Monoclinic Ba3SrHf2Se6S2 from first principles

Ba3SrHf2Se6S2 was derived from Sr2SnS4 (Ama2) by replacing 75% of the Sr by Ba in an ordered pattern, then replacing Sn by Hf, then replacing 75% of the S by Se in an ordered pattern.

Method
Our DFT code relaxed the cell in r2SCAN, with our DFT code's soft PAW datasets, plane waves to 500 eV, Gaussian smearing of 0.02 eV. That geometry also served for the hybrid HSE06 (VASP). A copy was also relaxed with PBEsol (our DFT code).

Computing times, on virtual CPUs of a shared AMD EPYC server
Method | k-points | One run
r2SCAN (our DFT code) | 3×4×4 | 96 s on 2 CPUs
PBEsol (our DFT code) | 3×4×4 | 1.9 min on 1 CPU
MVS (VASP) | 3×4×4 | not given
HSE06 (VASP) | 2×2×2 | not given
One run is the wall time to compute the 14-atom cell from scratch, at fixed geometry with those k-points, plus any analysis of its bands, orbitals and charges, which differs between methods.

The formation energy's elemental references include the S8 molecule.

Structure
{"space_group": "C2 (No. 5)", "abc_angstrom": [11.226, 7.899, 10.349], "angles": [90, 91.31, 90], "sites": [["S", "4c", 0.0853, 0.8342, 0.2401], ["Se", "4c", 0.0665, 0.2384, 0.7541], ["Se", "4c", 0.2746, 0.1589, 0.0554], ["Se", "4c", 0.2811, 0.1546, 0.4427], ["Sr", "2a", 0, 0.0092, 0], ["Ba", "2b", 0, 0.9862, 0.5], ["Ba", "4c", 0.1784, 0.4679, 0.2467], ["Hf", "4c", 0.2253, 0.4665, 0.7531]]}

Properties
Property | Method and value
Band gap (eV) | r2SCAN gives 2.93, HSE06 gives 3.45, PBEsol gives 2.44
Formation energy (eV/atom) | r2SCAN gives −2.027, PBEsol gives −1.734
Volume per atom (Å³) | r2SCAN gives 32.77, PBEsol gives 31.24
Mean static permittivity | r2SCAN gives 10.6, PBEsol gives 11.2
Bulk modulus (GPa) | PBEsol gives 32

In r2SCAN the valence edge is mainly Se p.

Stability
At 0 K, r2SCAN finds no imaginary vibration at the zone centre. Its r2SCAN energy of mixing from Ba3SrHf2S8 and Ba3SrHf2Se8 in the C2 structure is −17 meV/atom.